Relaxed structures: NaTaN2

Biaxial strain was applied to NaTaN2 in the (11-20) plane. Positive strain is tensile. Indices refer to the conventional cell of the ordered crystal (R-3m). The atoms and the rest of the lattice relaxed, so that the only stress is the imposed one.

NaTaN2 (R-3m), relaxed in PBE (VASP):
{"group": "R-3m", "cell": {"a": 3.138, "c": 17.109}, "sites": [["N", "6c", 0, 0, 0.2692], ["Na", "3b", 0, 0, 0.5], ["Ta", "3a", 0, 0, 0]]}

NaTaN2 (R-3m), -0.8% biaxial strain in the (11-20) plane, relaxed in r2SCAN (VASP):
{"group": "C2/m", "cell": {"a": 5.368, "b": 3.132, "c": 5.862, "beta": 107.77}, "sites": [["N", "4i", 0.2315, 0.5, 0.1955], ["Na", "2d", 0, 0.5, 0.5], ["Ta", "2a", 0, 0, 0]]}

NaTaN2 (R-3m), -0.8% biaxial strain in the (11-20) plane, relaxed in PBEsol (Quantum ESPRESSO):
{"group": "C2/m", "cell": {"a": 5.339, "b": 3.115, "c": 5.861, "beta": 107.68}, "sites": [["N", "4i", 0.2311, 0.5, 0.1947], ["Na", "2d", 0, 0.5, 0.5], ["Ta", "2a", 0, 0, 0]]}

NaTaN2 (R-3m), -1.6% biaxial strain in the (11-20) plane, relaxed in r2SCAN (VASP):
{"group": "C2/m", "cell": {"a": 5.325, "b": 3.139, "c": 5.815, "beta": 107.77}, "sites": [["N", "4i", 0.2316, 0.5, 0.1971], ["Na", "2d", 0, 0.5, 0.5], ["Ta", "2a", 0, 0, 0]]}

NaTaN2 (R-3m), -1.6% biaxial strain in the (11-20) plane, relaxed in PBEsol (Quantum ESPRESSO):
{"group": "C2/m", "cell": {"a": 5.296, "b": 3.122, "c": 5.814, "beta": 107.68}, "sites": [["N", "4i", 0.2312, 0.5, 0.1963], ["Na", "2d", 0, 0.5, 0.5], ["Ta", "2a", 0, 0, 0]]}

NaTaN2 (R-3m), -2.4% biaxial strain in the (11-20) plane, relaxed in r2SCAN (VASP):
{"group": "C2/m", "cell": {"a": 5.281, "b": 3.148, "c": 5.767, "beta": 107.77}, "sites": [["N", "4i", 0.2317, 0.5, 0.1988], ["Na", "2d", 0, 0.5, 0.5], ["Ta", "2a", 0, 0, 0]]}

NaTaN2 (R-3m), -2.4% biaxial strain in the (11-20) plane, relaxed in PBEsol (Quantum ESPRESSO):
{"group": "C2/m", "cell": {"a": 5.253, "b": 3.131, "c": 5.767, "beta": 107.68}, "sites": [["N", "4i", 0.2312, 0.5, 0.198], ["Na", "2d", 0, 0.5, 0.5], ["Ta", "2a", 0, 0, 0]]}

NaTaN2 (R-3m), -2.4% biaxial strain in the (11-20) plane, relaxed in PBE (VASP):
{"group": "C2/m", "cell": {"a": 5.305, "b": 3.162, "c": 5.84, "beta": 107.62}, "sites": [["N", "4i", 0.2311, 0.5, 0.1975], ["Na", "2d", 0, 0.5, 0.5], ["Ta", "2a", 0, 0, 0]]}

NaTaN2 (R-3m), -2.4% biaxial strain in the (11-20) plane, other dimensions held, relaxed in r2SCAN (VASP):
{"group": "C2/m", "cell": {"a": 5.281, "b": 3.124, "c": 5.767, "beta": 107.77}, "sites": [["N", "4i", 0.2321, 0.5, 0.1995], ["Na", "2d", 0, 0.5, 0.5], ["Ta", "2a", 0, 0, 0]]}

NaTaN2 (R-3m), -2.4% biaxial strain in the (11-20) plane, other dimensions held, relaxed in PBEsol (Quantum ESPRESSO):
{"group": "C2/m", "cell": {"a": 5.253, "b": 3.107, "c": 5.767, "beta": 107.68}, "sites": [["N", "4i", 0.2317, 0.5, 0.1987], ["Na", "2d", 0, 0.5, 0.5], ["Ta", "2a", 0, 0, 0]]}
